Relaxed structures: Pd6InSb

In Pd6InSb, a fraction x of the Pd atoms was replaced by Au. Every composition used one cell of 8 atoms with 6 of these sites, and the atoms and the lattice relaxed.

Pd6InSb (P-6m2), relaxed in MS1 (VASP):
{"group": "P-6m2", "cell": {"a": 5.646, "c": 4.571}, "sites": [["In", "1a", 0, 0, 0], ["Pd", "3j", 0.0007, 0.5003, 0], ["Pd", "3k", 0.3357, 0.1678, 0.5], ["Sb", "1d", "1/3", "2/3", 0.5]]}

Pd6InSb (P-6m2), relaxed in HSE06 (our DFT code):
{"group": "P-6m2", "cell": {"a": 5.67, "c": 4.596}, "sites": [["In", "1a", 0, 0, 0], ["Pd", "3j", 0.0029, 0.5014, 0], ["Pd", "3k", 0.3346, 0.1673, 0.5], ["Sb", "1d", "1/3", "2/3", 0.5]]}

Pd6InSb (P-6m2), relaxed in LDA (SIESTA):
{"group": "P-6m2", "cell": {"a": 5.604, "c": 4.526}, "sites": [["In", "1a", 0, 0, 0], ["Pd", "3j", 0.5012, 0.0023, 0], ["Pd", "3k", 0.3369, 0.1684, 0.5], ["Sb", "1d", "1/3", "2/3", 0.5]]}

Pd5AuInSb (Amm2), relaxed in r2SCAN (our DFT code):
{"group": "Amm2", "cell": {"a": 4.694, "b": 5.769, "c": 9.755}, "sites": [["Au", "2a", 0, 0, 0.5208], ["In", "2a", 0, 0, 0.0017], ["Pd", "2b", 0.5, 0, 0.8237], ["Pd", "4d", 0, 0.2424, 0.2609], ["Pd", "4e", 0.5, 0.2495, 0.0743], ["Sb", "2b", 0.5, 0, 0.3168]]}

Pd5AuInSb (Amm2), relaxed in MS1 (VASP):
{"group": "Amm2", "cell": {"a": 4.671, "b": 5.711, "c": 9.695}, "sites": [["Au", "2a", 0, 0, 0.5174], ["In", "2a", 0, 0, 0.0015], ["Pd", "2b", 0.5, 0, 0.8255], ["Pd", "4d", 0, 0.243, 0.2592], ["Pd", "4e", 0.5, 0.2489, 0.5758], ["Sb", "2b", 0.5, 0, 0.3188]]}

Pd5AuInSb (Amm2), relaxed in HSE06 (our DFT code):
{"group": "Amm2", "cell": {"a": 4.687, "b": 5.793, "c": 9.701}, "sites": [["Au", "2a", 0, 0, 0.5239], ["In", "2a", 0, 0, 0.0035], ["Pd", "2b", 0.5, 0, 0.8201], ["Pd", "4d", 0, 0.2405, 0.2642], ["Pd", "4e", 0.5, 0.2484, 0.0713], ["Sb", "2b", 0.5, 0, 0.3149]]}

Pd5AuInSb (Amm2), relaxed in LDA (SIESTA):
{"group": "Amm2", "cell": {"a": 4.613, "b": 5.713, "c": 9.61}, "sites": [["Au", "2a", 0, 0, 0.5216], ["In", "2a", 0, 0, 0.0013], ["Pd", "2b", 0.5, 0, 0.8213], ["Pd", "4d", 0, 0.2438, 0.2601], ["Pd", "4e", 0.5, 0.2493, 0.0743], ["Sb", "2b", 0.5, 0, 0.3202]]}

Pd3Au3InSb (Pm), relaxed in r2SCAN (our DFT code):
{"group": "Pm", "cell": {"a": 5.723, "b": 4.772, "c": 5.748, "beta": 117.22}, "sites": [["Au", "1a", 0.0064, 0, 0.5101], ["Au", "1a", 0.4975, 0, 0.5221], ["Au", "1b", 0.1718, 0.5, 0.8176], ["In", "1a", 0.9893, 0, 0.0063], ["Pd", "1a", 0.4959, 0, 0.0197], ["Pd", "1b", 0.1714, 0.5, 0.3177], ["Pd", "1b", 0.6767, 0.5, 0.8326], ["Sb", "1b", 0.6575, 0.5, 0.3073]]}

Pd3Au3InSb (Pm), relaxed in MS1 (VASP):
{"group": "Pm", "cell": {"a": 5.668, "b": 4.783, "c": 5.678, "beta": 117.96}, "sites": [["Au", "1a", 0.0084, 0, 0.5124], ["Au", "1a", 0.4976, 0, 0.5168], ["Au", "1b", 0.1698, 0.5, 0.8203], ["In", "1a", 0.9917, 0, 0.0074], ["Pd", "1a", 0.5001, 0, 0.0184], ["Pd", "1b", 0.1686, 0.5, 0.3209], ["Pd", "1b", 0.6723, 0.5, 0.8276], ["Sb", "1b", 0.6582, 0.5, 0.3095]]}

Pd3Au3InSb (Pm), relaxed in HSE06 (our DFT code):
{"group": "Pm", "cell": {"a": 5.69, "b": 4.726, "c": 5.729, "beta": 115.44}, "sites": [["Au", "1a", 0.4868, 0, 0.5246], ["Au", "1a", 0.9932, 0, 0.5126], ["Au", "1b", 0.1859, 0.5, 0.8167], ["In", "1a", 0.991, 0, 0.0088], ["Pd", "1a", 0.5009, 0, 0.0279], ["Pd", "1b", 0.1654, 0.5, 0.3113], ["Pd", "1b", 0.6876, 0.5, 0.8249], ["Sb", "1b", 0.6557, 0.5, 0.3065]]}

Pd3Au3InSb (Pm), relaxed in LDA (SIESTA):
{"group": "Pm", "cell": {"a": 5.648, "b": 4.696, "c": 5.662, "beta": 116.74}, "sites": [["Au", "1a", 0.4904, 0, 0.5232], ["Au", "1a", 0.9993, 0, 0.5109], ["Au", "1b", 0.18, 0.5, 0.8165], ["In", "1a", 0.9914, 0, 0.0081], ["Pd", "1a", 0.4959, 0, 0.0172], ["Pd", "1b", 0.1696, 0.5, 0.3168], ["Pd", "1b", 0.6808, 0.5, 0.829], ["Sb", "1b", 0.6591, 0.5, 0.3118]]}

PdAu5InSb (Amm2), relaxed in r2SCAN (our DFT code):
{"group": "Amm2", "cell": {"a": 4.713, "b": 5.873, "c": 10.696}, "sites": [["Au", "2a", 0, 0, 0.5085], ["Au", "4d", 0, 0.2457, 0.7474], ["Au", "4e", 0.5, 0.247, 0.0848], ["In", "2a", 0, 0, 0.9889], ["Pd", "2b", 0.5, 0, 0.8373], ["Sb", "2b", 0.5, 0, 0.3342]]}

PdAu5InSb (Amm2), relaxed in MS1 (VASP):
{"group": "Amm2", "cell": {"a": 4.809, "b": 5.747, "c": 10.339}, "sites": [["Au", "2a", 0, 0, 0.5047], ["Au", "4d", 0, 0.2468, 0.7473], ["Au", "4e", 0.5, 0.2497, 0.0853], ["In", "2a", 0, 0, 0.9921], ["Pd", "2b", 0.5, 0, 0.8372], ["Sb", "2b", 0.5, 0, 0.3341]]}

PdAu5InSb (Amm2), relaxed in HSE06 (our DFT code):
{"group": "Amm2", "cell": {"a": 4.867, "b": 5.82, "c": 10.395}, "sites": [["Au", "2a", 0, 0, 0.504], ["Au", "4d", 0, 0.2464, 0.7469], ["Au", "4e", 0.5, 0.2499, 0.0858], ["In", "2a", 0, 0, 0.9914], ["Pd", "2b", 0.5, 0, 0.8388], ["Sb", "2b", 0.5, 0, 0.3339]]}

PdAu5InSb (Amm2), relaxed in LDA (SIESTA):
{"group": "Amm2", "cell": {"a": 4.758, "b": 5.772, "c": 10.32}, "sites": [["Au", "2a", 0, 0, 0.5041], ["Au", "4d", 0, 0.2453, 0.7467], ["Au", "4e", 0.5, 0.25, 0.0861], ["In", "2a", 0, 0, 0.9922], ["Pd", "2b", 0.5, 0, 0.8365], ["Sb", "2b", 0.5, 0, 0.335]]}

Au6InSb (P-6m2), relaxed in r2SCAN (our DFT code) (doubtful: it relaxed to a cell whose proportions differ from the given one's by over 8%):
{"group": "P-6m2", "cell": {"a": 6.308, "c": 4.471}, "sites": [["Au", "3j", 0.507, 0.0141, 0], ["Au", "3k", 0.3298, 0.1649, 0.5], ["In", "1a", 0, 0, 0], ["Sb", "1d", "1/3", "2/3", 0.5]]}

Au6InSb (P-6m2), relaxed in MS1 (VASP):
{"group": "P-6m2", "cell": {"a": 6.031, "c": 4.658}, "sites": [["Au", "3j", 0.5042, 0.0083, 0], ["Au", "3k", 0.3335, 0.1668, 0.5], ["In", "1a", 0, 0, 0], ["Sb", "1d", "1/3", "2/3", 0.5]]}

Au6InSb (P-6m2), relaxed in HSE06 (our DFT code):
{"group": "P-6m2", "cell": {"a": 6.006, "c": 4.855}, "sites": [["Au", "3j", 0.5036, 0.0072, 0], ["Au", "3k", 0.3344, 0.1672, 0.5], ["In", "1a", 0, 0, 0], ["Sb", "1d", "1/3", "2/3", 0.5]]}

Au6InSb (P-6m2), relaxed in LDA (SIESTA):
{"group": "P-6m2", "cell": {"a": 5.927, "c": 4.776}, "sites": [["Au", "3j", 0.5037, 0.0075, 0], ["Au", "3k", 0.3353, 0.1676, 0.5], ["In", "1a", 0, 0, 0], ["Sb", "1d", "1/3", "2/3", 0.5]]}
